Relaxed structures: SrSi2

The outermost plane of Sr on both faces of a (11-20) film of SrSi2 was replaced by Ca, Ba or La. The film has 15 atoms in its cell. They relaxed, at the in-plane lattice that an earlier step gave it.

A (11-20) film of SrSi2, about 10 Å thick, relaxed in PBEsol (VASP):
15
Lattice="5.036 0 0 0 6.8683 0 0 0 20.9308" pbc="T T F"
Sr 0 3.434 6.266
Si 2.528 1.185 6.351
Si 2.508 5.683 6.351
Sr 0 0 8.286
Si 2.33 2.254 8.446
Si 2.706 4.614 8.446
Si 2.901 1.143 10.465
Sr 0 3.434 10.465
Si 2.135 5.725 10.465
Si 2.33 2.254 12.485
Si 2.706 4.614 12.485
Sr 0 0 12.645
Si 2.528 1.185 14.58
Si 2.508 5.683 14.58
Sr 0 3.434 14.665

A (11-20) film of SrSi2, about 10 Å thick, with Ca for the outermost Sr, relaxed in PBEsol (VASP):
15
Lattice="5.036 0 0 0 6.8683 0 0 0 21.4142" pbc="T T F"
Si 2.532 1.203 6.578
Si 2.504 5.666 6.578
Ca 0 3.434 6.67
Sr 0 0 8.5
Si 2.327 2.254 8.682
Si 2.709 4.614 8.682
Si 2.886 1.146 10.707
Sr 0 3.434 10.707
Si 2.15 5.722 10.707
Si 2.327 2.254 12.732
Si 2.709 4.614 12.732
Sr 0 0 12.914
Ca 0 3.434 14.744
Si 2.532 1.203 14.836
Si 2.504 5.666 14.836

A (11-20) film of SrSi2, about 10 Å thick, with Ba for the outermost Sr, relaxed in PBEsol (VASP):
15
Lattice="5.036 0 0 0 6.8683 0 0 0 21.4142" pbc="T T F"
Ba 0 3.434 6.352
Si 2.524 1.166 6.613
Si 2.512 5.702 6.613
Sr 0 0 8.566
Si 2.335 2.257 8.69
Si 2.701 4.611 8.69
Si 2.906 1.142 10.707
Sr 0 3.434 10.707
Si 2.13 5.727 10.707
Si 2.335 2.257 12.724
Si 2.701 4.611 12.724
Sr 0 0 12.848
Si 2.524 1.166 14.801
Si 2.512 5.702 14.801
Ba 0 3.434 15.063

A (11-20) film of SrSi2, about 10 Å thick, with La for the outermost Sr, relaxed in PBEsol (VASP):
15
Lattice="5.036 0 0 0 6.8683 0 0 0 21.4142" pbc="T T F"
Si 2.642 1.216 6.595
Si 2.394 5.652 6.595
La 0 3.434 6.775
Sr 0 0 8.55
Si 2.288 2.267 8.675
Si 2.748 4.602 8.675
Si 2.857 1.15 10.707
Sr 0 3.434 10.707
Si 2.179 5.718 10.707
Si 2.288 2.267 12.739
Si 2.748 4.602 12.739
Sr 0 0 12.864
La 0 3.434 14.639
Si 2.642 1.216 14.819
Si 2.394 5.652 14.819
